Crystal record: BaGe6N8 (Imm2)

BaGe6N8 was built from SrSi6N8 (Imm2) by replacing Si by Ge, then replacing Sr by Ba.

VASP relaxed the cell in r2SCAN, with PBE PAW potentials (N, Ge_d, Ba_sv_GW), a 520 eV cutoff, Gaussian smearing of 0.02 eV. That geometry also served for the hybrid HSE06@PBE (GPAW). A copy was also relaxed with PBEsol (VASP).

Computing times, on virtual CPUs of a shared server
Method | k-points | One run
r2SCAN (VASP) | 6×6×6 | not given
r2SCAN (GPAW) | 6×6×6 | 13 min on 8 CPUs
PBEsol (VASP) | 6×6×6 | not given
GLLB-SC (GPAW) | 6×6×6 | 11 min on 2 CPUs
HSE06@PBE (GPAW) | 3×3×3 | 3.6 min on 4 CPUs
One run is the wall time to compute the 15-atom cell from scratch, at fixed geometry with those k-points, plus any analysis of its bands, orbitals and charges, which differs between methods.

The HSE06@PBE k-mesh misses a band edge, which was reached by a step of 0.21 eV along the r2SCAN bands. In PBEsol, the conduction edge lies off the points of symmetry and was only roughly located, which at times puts the electron mass 10% or more off.

Band gap (eV): r2SCAN gives 3.42, HSE06@PBE gives 4.22, PBEsol gives 2.91
Formation energy (eV/atom): r2SCAN gives −0.395, PBEsol gives −0.379
Volume per atom (Å³): r2SCAN gives 13.87, PBEsol gives 13.78
Harmonic-mean electron mass (m_e): PBEsol gives 0.773
Harmonic-mean hole mass (m_e): r2SCAN gives 1.30, PBEsol gives 1.24

In r2SCAN the gap is indirect; the valence edge is mainly N p. In GPAW, r2SCAN gives a formation energy of −0.339 eV/atom. GLLB-SC in the program GPAW disagrees on the harmonic-mean electron mass, giving 0.566 m_e.

At 0 K, the machine-learned potential PET-MAD-S 1.6 finds no imaginary vibration at the zone centre.

The crystal is orthorhombic, Imm2 (No. 44), with a = 8.328 Å, b = 9.778 Å, c = 5.110 Å. Its sites are N 4c (0.299, 0, 0.225), 8e (0.315, 0.306, 0.289), 4d (0, 0.189, 0.295); Ge 8e (0.204, 0.159, 0.146), 4d (0, 0.125, 0.637); Ba 2b (0, 1/2, 0.168).